Relaxed structures: ZrAu2Al

Films of ZrAu2Al with (10-10) faces were cut to different thicknesses. Each has the bulk's composition, and bare surfaces. Indices refer to the conventional cell of the ordered crystal (P63/mmc). The in-plane lattice was held at the bulk's, and all atoms relaxed.

The (10-10) surface of ZrAu2Al (P63/mmc), 3.8 Å film, relaxed in r2SCAN (VASP):
8
Lattice="4.422 0 0 0 8.726 0 0 0 15.5456" pbc="T T F"
Au 0 5.03 6.219
Au 0 8.059 6.219
Zr 0 2.181 7.131
Al 2.211 0 7.773
Al 2.211 4.363 7.773
Zr 0 6.544 8.415
Au 0 0.667 9.327
Au 0 3.696 9.327

The (10-10) surface of ZrAu2Al (P63/mmc), 3.8 Å film, relaxed in PBEsol (VASP):
8
Lattice="4.4089 0 0 0 8.6151 0 0 0 15.5456" pbc="T T F"
Au 0 4.986 6.255
Au 0 7.936 6.255
Zr 0 2.154 7.086
Al 2.204 0 7.773
Al 2.204 4.308 7.773
Zr 0 6.461 8.46
Au 0 0.679 9.291
Au 0 3.629 9.291

The (10-10) surface of ZrAu2Al (P63/mmc), 7.6 Å film, relaxed in r2SCAN (VASP):
16
Lattice="4.422 0 0 0 8.726 0 0 0 19.3639" pbc="T T F"
Au 0 5.159 6.583
Au 0 7.93 6.583
Zr 0 2.181 6.957
Al 2.211 0.227 7.486
Al 2.211 4.136 7.486
Zr 0 6.544 9.063
Au 0 0.75 9.33
Au 0 3.613 9.33
Au 2.211 5.113 10.034
Au 2.211 7.976 10.034
Zr 2.211 2.181 10.301
Al 0 4.59 11.878
Al 0 8.499 11.878
Zr 2.211 6.544 12.407
Au 2.211 0.796 12.781
Au 2.211 3.567 12.781

The (10-10) surface of ZrAu2Al (P63/mmc), 7.6 Å film, relaxed in PBEsol (VASP):
16
Lattice="4.4089 0 0 0 8.6151 0 0 0 19.3639" pbc="T T F"
Au 0 5.09 6.599
Au 0 7.833 6.599
Zr 0 2.154 6.942
Al 2.204 0.229 7.504
Al 2.204 4.079 7.504
Zr 0 6.461 9.064
Au 0 0.737 9.311
Au 0 3.571 9.311
Au 2.204 5.044 10.053
Au 2.204 7.878 10.053
Zr 2.204 2.154 10.3
Al 0 4.537 11.86
Al 0 8.386 11.86
Zr 2.204 6.461 12.421
Au 2.204 0.782 12.765
Au 2.204 3.525 12.765

The (10-10) surface of ZrAu2Al (P63/mmc), 11.5 Å film, relaxed in r2SCAN (VASP):
24
Lattice="4.422 0 0 0 8.726 0 0 0 23.1823" pbc="T T F"
Au 0 5.172 6.616
Au 0 7.917 6.616
Zr 0 2.181 6.719
Al 2.211 0.339 7.511
Al 2.211 4.024 7.511
Au 0 0.761 9.137
Au 0 3.602 9.137
Zr 0 6.544 9.094
Au 2.211 5.125 10.224
Au 2.211 7.964 10.224
Zr 2.211 2.181 10.381
Al 0 0 11.591
Al 0 4.363 11.591
Zr 2.211 6.544 12.801
Au 2.211 0.762 12.958
Au 2.211 3.601 12.958
Au 0 5.124 14.045
Au 0 7.965 14.045
Zr 0 2.181 14.088
Al 2.211 4.702 15.672
Al 2.211 8.387 15.672
Zr 0 6.544 16.464
Au 0 0.809 16.566
Au 0 3.554 16.566

The (10-10) surface of ZrAu2Al (P63/mmc), 11.5 Å film, relaxed in PBEsol (VASP):
24
Lattice="4.4089 0 0 0 8.6151 0 0 0 23.1823" pbc="T T F"
Au 0 5.101 6.637
Au 0 7.821 6.637
Zr 0 2.154 6.724
Al 2.204 0.336 7.534
Al 2.204 3.972 7.534
Au 0 0.752 9.142
Au 0 3.555 9.142
Zr 0 6.461 9.1
Au 2.204 5.054 10.229
Au 2.204 7.868 10.229
Zr 2.204 2.154 10.389
Al 0 0 11.591
Al 0 4.308 11.591
Zr 2.204 6.461 12.794
Au 2.204 0.747 12.953
Au 2.204 3.561 12.953
Au 0 5.06 14.04
Au 0 7.863 14.04
Zr 0 2.154 14.082
Al 2.204 4.643 15.648
Al 2.204 8.279 15.648
Au 0 0.794 16.545
Au 0 3.514 16.545
Zr 0 6.461 16.459
